Hexagonal Y6NiSiGe from first principles

Y6NiSiGe was derived from Y6NiSi2 (P-62m) by replacing 50% of the Si by Ge in an ordered pattern.

We optimised the atoms and lattice with plane-wave r2SCAN in our DFT code, keeping the symmetry. For comparison we relaxed it with the hybrid HSE06 (our DFT code) and PBEsol (our DFT code).

Computing times, on virtual CPUs of a shared AMD EPYC server
Method | k-points | One run
r2SCAN (our DFT code) | 5×5×8 | 84 s on 1 CPU
PBEsol (our DFT code) | 5×5×8 | 59 s on 1 CPU
LAK (VASP) | 5×5×8 | not given
OFR2 (VASP) | 5×5×8 | not given
HSE06 (our DFT code) | 5×5×8 | 3.2 min on 8 CPUs
PBEsol+DMFT (w2dynamics) | 8×6×6 | not given
One run is the wall time to compute the 9-atom cell from scratch, at fixed geometry with those k-points, plus any analysis of its bands, orbitals and charges, which differs between methods. DMFT's k-points and times are for primitive cells, which can have fewer atoms, and one run covers its bands and all the iterations of its loop.

The properties listed below are for a state with no moment on Ni. HSE06 tends to make a metal's bands too wide and its moments too large, so a GGA is often nearer to measurement. The density of states is a broadened average over interpolated bands, and can be 20% or more from the value at the Fermi level itself. The k-mesh alone can make changes of about 3% in the density of states, so its trend here is hardly resolved.

Hexagonal, P-6 (No. 174), with a = 7.834 Å, c = 4.227 Å
Ge 1d (1/3, 2/3, 1/2)
Si 1f (2/3, 1/3, 1/2)
Ni 1a (0, 0, 0)
Y 3j (0.4060, 0.0055, 0), 3k (0.2551, 0.2556, 1/2)

Property | Method and value
Formation energy (eV/atom) | r2SCAN gives −0.512, HSE06 gives −0.509, PBEsol gives −0.504
Volume per atom (Å³) | r2SCAN gives 24.96, HSE06 gives 25.10, PBEsol gives 23.80
Bulk modulus (GPa) | r2SCAN gives 64, PBEsol gives 67
Density of states within 0.4 eV of E_F (states/eV per atom) | r2SCAN gives 1.17, HSE06 gives 0.93, PBEsol gives 1.25
Shear modulus (GPa) | r2SCAN gives 25, PBEsol gives 28
Debye temperature from elasticity (K) | r2SCAN gives 254, PBEsol gives 265

It has no band gap in r2SCAN, and the states at the Fermi level are mainly Y d. It has none in HSE06 either. Dynamical mean-field theory (PBEsol+DMFT in w2dynamics; U = 8.5 eV and J = 0.93 eV on Ni d) describes the paramagnet at 600 K. Such results depend on U and J. The paramagnet is a Fermi liquid. It has a mass enhancement of 1.0 and no large unscreened d moment.

At 0 K, PBEsol finds no imaginary vibration at the zone centre, though the machine-learned potential MACE-MPA-0 finds it unstable, with imaginary vibration in a supercell of 18 atoms (down to 33i cm⁻¹).